Crystal record: V8Al (Immm)

The starting structure is a calculated one from the Alexandria database (agm003300308).

We optimised the atoms and lattice with plane-wave r2SCAN in VASP, keeping the symmetry. For comparison we relaxed it with the machine-learned potential SevenNet-0.

Computing times, on virtual CPUs of a shared Intel Xeon server
Method | k-points | One run
r2SCAN (VASP) | 12×5×5 | not given
r2SCAN (GPAW) | 12×5×5 | 21 min on 8 CPUs
LAK (VASP) | 12×5×5 | not given
TM (VASP) | 12×5×5 | not given
SevenNet-0 | n/a | under 1 s on 1 CPU
One run is the wall time to compute the 9-atom cell from scratch, at fixed geometry with those k-points, plus any analysis of its bands, orbitals and charges, which differs between methods.

To within 0.02 Å, the relaxed crystal has the higher symmetry I4/mmm. In a test of crystals so near a higher symmetry, about one in twenty had stopped over 1 meV per atom short of its minimum. The density of states is a broadened average over interpolated bands, and can be 20% or more from the value at the Fermi level itself.

Formation energy (eV/atom): r2SCAN gives −0.074, SevenNet-0 gives −0.051
Volume per atom (Å³): r2SCAN gives 13.56, SevenNet-0 gives 13.73
Bulk modulus (GPa): SevenNet-0 gives 167
Density of states at E_F (states/eV per atom): r2SCAN gives 1.27

It has no band gap in r2SCAN, and the states at the Fermi level are mainly V d.

At 0 K, SevenNet-0 finds no imaginary vibration in a supercell of 18 atoms.

The crystal is orthorhombic (Immm). Its primitive cell in extended XYZ format, in Å:
9
Lattice="0 0 -3.0408 4.4792 -4.4801 -1.5204 -4.4792 -4.4801 -1.5204" pbc="T T T"
Al 0 0 0
V -1.546 -1.546 -1.521
V 1.546 -7.414 -4.561
V 1.546 -1.546 -1.521
V -1.546 -7.414 -4.561
V -1.475 -4.48 -1.52
V 1.475 -4.48 -1.52
V 0 -5.956 -3.041
V 0 -3.004 -3.041